Ga6AlInNP7 (Pm)

This crystal was derived from Ga6Al2NP7 (Pm; itself made from GaP by substitution) by replacing 50% of the Al by In in an ordered pattern.

How was it computed?
PBE: plane-wave DFT (VASP), gave the structure
PBE0: hybrid DFT (VASP), at the PBE geometry
PET-OMAD-S: machine-learned potential, relaxed for itself

Computing times, on virtual CPUs of a shared server
Method | k-points | One run
PBE (VASP) | 3×7×3 | not given
r2SCAN+D3(BJ) (GPAW) | 3×7×3 | 15 min on 8 CPUs
PBE0 (VASP) | 2×4×2 | not given
PET-OMAD-S | n/a | under 1 s on 1 CPU
One run is the wall time to compute the 16-atom cell from scratch, at fixed geometry with those k-points, plus any analysis of its bands, orbitals and charges, which differs between methods.

The formation energy's elemental references include orthorhombic P.

What does the calculation predict?
Property | Method and value
Band gap (eV) | PBE gives 0.45, PBE0 gives 1.87
Formation energy (eV/atom) | PBE gives −0.340, PET-OMAD-S gives −0.340
Volume per atom (Å³) | PBE gives 20.14, PET-OMAD-S gives 19.39
Bulk modulus (GPa) | PET-OMAD-S gives 82

In PBE the gap is direct; the valence edge is mainly P p.

What is known of its stability?
At 0 K, PET-OMAD-S finds no imaginary vibration in a supercell of 64 atoms. Its PBE energy of mixing from Ga6Al2NP7 and Ga6In2NP7 in the Pm structure is +4 meV/atom.

Where are the atoms?
The crystal is monoclinic (Pm). Its primitive cell in extended XYZ format, in Å:
16
Lattice="0 -3.1937 8.8406 3.8562 0 0 0 9.4529 -0.0024" pbc="T T T"
N 1.928 5.515 7.717
In 0 0.1 6.618
Al 1.928 3.091 1.106
P 1.928 2.305 3.341
P 0 2.626 6.727
P 1.928 5.502 1.1
P 0 5.481 4.547
P 0 8.58 2.032
P 1.928 -0.928 5.391
P 0 2.215 0.054
Ga 0 6.101 8.592
Ga 1.928 -0.078 3.171
Ga 0 3.14 4.436
Ga 1.928 3.497 7.794
Ga 0 6.235 2.286
Ga 1.928 6.144 5.791